Crystal record: Re2S2SeTe (Pm)

This crystal was modelled from Mo2S2SeTe (Pm; itself made from MoSe2 by substitution) by replacing Mo by Ti, then replacing Ti by Re.

r2SCAN+rVV10: meta-GGA DFT (our DFT code), gave the structure
rVV10: plane-wave DFT (our DFT code), relaxed for itself

Computing times, on virtual CPUs of a shared Intel Xeon server
Method | k-points | One run
r2SCAN+rVV10 (our DFT code) | 7×12×6 | 4 min on 2 CPUs
r2SCAN+rVV10 (VASP) | 7×12×6 | not given
rVV10 (our DFT code) | 7×12×6 | 3.1 min on 2 CPUs
OFR2 (VASP) | 7×12×6 | not given
r2SCAN+SOC (our DFT code) | 7×12×6 | 9.4 min on 2 CPUs
HSE12s (our DFT code) | 4×7×4 | 3.2 min on 2 CPUs
HSE06 (our DFT code) | 7×11×6 | 3.3 min on 8 CPUs
One run is the wall time to compute the 6-atom cell from scratch, at fixed geometry with those k-points, plus any analysis of its bands, orbitals and charges, which differs between methods.

A machine-learned potential finds that this structure, once disturbed, distorts and gains at least 26 meV per atom. The formation energy's elemental references include the S8 molecule. The density of states is a broadened average over interpolated bands, and can be 20% or more from the value at the Fermi level itself.

The crystal is monoclinic (Pm). Its primitive cell in POSCAR format:
Re2S2SeTe
1.0
5.9752 0 0.1136
0 3.1579 0
-1.8636 0 6.4981
S Se Re Te
2 1 2 1
Direct
0.9045 0.5 0.2486
0.7496 0.5 0.7399
0.2796 0 0.7774
0.7101 0 0.9943
0.1044 0.5 0.9925
0.4191 0 0.2494

Property | r2SCAN+rVV10 | rVV10
Formation energy (eV/atom) | −0.317 | −0.227
Volume per atom (Å³) | 20.55 | 21.17
Density of states at E_F (states/eV per atom) | 0.30 | 0.34

It has no band gap in r2SCAN+rVV10, and the states at the Fermi level are mainly Re d. It has none in HSE06 either.